Magnetic moments of Lu12FeNi2Al2 (I4/mmm)

The starting structure is that of Lu12Fe3In2 (I4/mmm), with the Fe on one of its sites replaced by Ni, and In replaced by Al.

Method
VASP relaxed the atoms and the lattice in PBE, with PBE PAW potentials (Al, Fe_pv, Ni_pv, Lu_3), a 520 eV cutoff, Gaussian smearing of 0.1 eV and 4×4×4 k-points along the computed cell's own vectors. The spins are collinear and spin–orbit coupling is left out, so no moment has an orbital part. An atom's moment is the part within a sphere round it, so the atoms' moments needn't add up to the cell's. In a test, a search of spin orders like the one below ended with antiparallel spins for three in four known antiferromagnets, and with parallel ones for seven in eight ferromagnets.

Computing times, on virtual CPUs of a shared server
Method | k-points | Work | Runs | Total CPU time
PBE (VASP) | 4×4×4 | 1 cell of 17 atoms, relaxed | 4 | 4.7 h
A total includes any relaxation, mostly from another method's geometry, and further runs for band edges, spin states, other properties or references, whose cells and meshes can differ.

The PBE formation energy is against the pure elements, each relaxed by the same method, and has no fitted corrections. In a test on known compounds, such values lay typically 0.05 eV per atom from measured enthalpies, and over 0.18 in one case of ten. It doesn't show whether the crystal is stable against other compounds.

Results
Property | Method and value
Net spin moment of the 17-atom cell | PBE gives 0.00 μB
Formation energy | PBE gives −0.244 eV/atom
Volume | PBE gives 23.96 Å³ per atom

In PBE the state given has no atom with a moment of 0.1 μB or more, and no gap or one of under 0.1 eV. Its spins started with sizes of 3 μB on Fe and 1.5 μB on Ni. The crystal was first relaxed from a start with parallel spins, and two other patterns of signs were then tried at that geometry. The first state is the one given. The nearest other had parallel spins, with a net moment of 0.02 μB for this cell, and lay within 1 meV per atom of Fe or Ni of it, above or below. So small a difference leaves the true order open. The relaxation kept the symmetry of the atoms and their starting spins. Any distortions of under 0.02 Å were then averaged out.

Structure
The crystal is tetragonal (I4/mmm). Its 17-atom cell in JSON:
{"lattice_angstrom": [[-4.6712, 4.6712, 4.6667], [4.6712, -4.6712, 4.6667], [4.6712, 4.6712, -4.6667]], "species": ["Al", "Al", "Fe", "Ni", "Ni", "Lu", "Lu", "Lu", "Lu", "Lu", "Lu", "Lu", "Lu", "Lu", "Lu", "Lu", "Lu"], "fractional": [[0.0, 0.5, 0.5], [0.5, 0.0, 0.5], [0.0, 0.0, 0.0], [0.3594, 0.3594, 0.0], [0.6406, 0.6406, 0.0], [0.3105, 0.3105, 0.6211], [0.6895, 0.6895, 0.3789], [0.6895, 0.3105, 0.0], [0.3105, 0.6895, 0.0], [0.186, 0.4296, 0.2437], [0.814, 0.5704, 0.7563], [0.186, 0.9423, 0.7563], [0.9423, 0.186, 0.7563], [0.814, 0.0577, 0.2437], [0.0577, 0.814, 0.2437], [0.4296, 0.186, 0.2437], [0.5704, 0.814, 0.7563]]}

Spin moments in μB, in the same order of atoms:
PBE: 0.00 0.00 0.02 0.00 0.00 0.00 0.00 0.00 0.00 0.00 0.00 0.00 0.00 0.00 0.00 0.00 0.00